Relaxed structures: Zr6IrSb2

In Zr6IrSb2, a fraction x of the Sb atoms was replaced by Bi. Every composition used one cell of 9 atoms with 2 of these sites, and the atoms and the lattice relaxed.

Zr6IrSb2 (P-62m), relaxed in TM (VASP):
{"group": "P-62m", "cell": {"a": 7.836, "c": 3.625}, "sites": [["Ir", "1a", 0, 0, 0], ["Sb", "2d", "1/3", "2/3", 0.5], ["Zr", "3f", 0, 0.5962, 0], ["Zr", "3g", 0, 0.2511, 0.5]]}

Zr6IrBiSb (P-6), relaxed in PBEsol (VASP):
{"group": "P-6", "cell": {"a": 7.863, "c": 3.63}, "sites": [["Bi", "1f", "2/3", "1/3", 0.5], ["Ir", "1a", 0, 0, 0], ["Sb", "1d", "1/3", "2/3", 0.5], ["Zr", "3j", 0.0081, 0.6029, 0], ["Zr", "3k", 0.0022, 0.25, 0.5]]}

Zr6IrBiSb (P-6), relaxed in TM (VASP):
{"group": "P-6", "cell": {"a": 7.896, "c": 3.638}, "sites": [["Bi", "1f", "2/3", "1/3", 0.5], ["Ir", "1a", 0, 0, 0], ["Sb", "1d", "1/3", "2/3", 0.5], ["Zr", "3j", 0.0084, 0.6036, 0], ["Zr", "3k", 0.0021, 0.2502, 0.5]]}

Zr6IrBi2 (P-62m), relaxed in PBEsol (VASP):
{"group": "P-62m", "cell": {"a": 7.918, "c": 3.643}, "sites": [["Bi", "2d", "1/3", "2/3", 0.5], ["Ir", "1a", 0, 0, 0], ["Zr", "3f", 0, 0.6028, 0], ["Zr", "3g", 0, 0.2468, 0.5]]}

Zr6IrBi2 (P-62m), relaxed in TM (VASP):
{"group": "P-62m", "cell": {"a": 7.953, "c": 3.653}, "sites": [["Bi", "2d", "1/3", "2/3", 0.5], ["Ir", "1a", 0, 0, 0], ["Zr", "3f", 0, 0.6031, 0], ["Zr", "3g", 0, 0.2471, 0.5]]}
